Relaxed structures: FeCl2

In FeCl2, every Fe atom was replaced by Mg, Mn or Ni. Each began in the structure of FeCl2, and the atoms and the lattice relaxed within its symmetry.

MgCl2 (R-3m), held on the lattice of FeCl2, relaxed in rev-vdW-DF2 (VASP):
{"group": "R-3m", "cell": {"a": 3.473, "c": 17.577}, "sites": [["Cl", "6c", 0, 0, 0.2522], ["Mg", "3a", 0, 0, 0]]}
